Relaxed structures: TiTaSi4

One point defect at a time was put into TiTaSi4: Ti vacancy; Ta-on-Ti antisite; Ta vacancy. The perfect cell has 36 atoms. Its lattice was held, and the atoms relaxed.

A neutral Ta-on-Ti antisite in TiTaSi4 (F222), 36-atom cell, relaxed in PBE:
{"group": "C222", "cell": {"a": 8.635, "b": 14.44, "c": 8.328}, "sites": [["Si", "4i", 0, 0, 0.1532], ["Si", "4j", 0, 0.5, 0.3464], ["Si", "4k", 0.25, 0.25, 0.5889], ["Si", "4k", 0.25, 0.25, 0.9102], ["Si", "8l", 0, 0.3335, 0.1532], ["Si", "8l", 0.0004, 0.1681, 0.6549], ["Si", "8l", 0.2479, 0.4153, 0.4068], ["Si", "8l", 0.2498, 0.4168, 0.0892], ["Ta", "2d", 0, 0, 0.5], ["Ta", "4k", 0.25, 0.25, 0.2494], ["Ta", "8l", 0.2496, 0.0832, 0.7499], ["Ti", "2b", 0, 0.5, 0], ["Ti", "4g", 0, 0.1666, 0], ["Ti", "4h", 0, 0.3333, 0.5]]}

A neutral Ta vacancy in TiTaSi4 (F222), 36-atom cell, relaxed in PBE:
{"group": "C222", "cell": {"a": 8.635, "b": 14.44, "c": 8.328}, "sites": [["Si", "4i", 0, 0, 0.3406], ["Si", "4j", 0, 0.5, 0.1581], ["Si", "4k", 0.25, 0.25, 0.5944], ["Si", "4k", 0.25, 0.25, 0.9051], ["Si", "8l", 0.0008, 0.1673, 0.1649], ["Si", "8l", 0.0014, 0.3361, 0.6614], ["Si", "8l", 0.2399, 0.4243, 0.4219], ["Si", "8l", 0.2491, 0.4168, 0.0985], ["Ta", "2a", 0, 0, 0], ["Ta", "4g", 0, 0.333, 0], ["Ta", "4h", 0, 0.1662, 0.5], ["Ti", "4k", 0.25, 0.25, 0.2559], ["Ti", "8l", 0.248, 0.084, 0.7539]]}
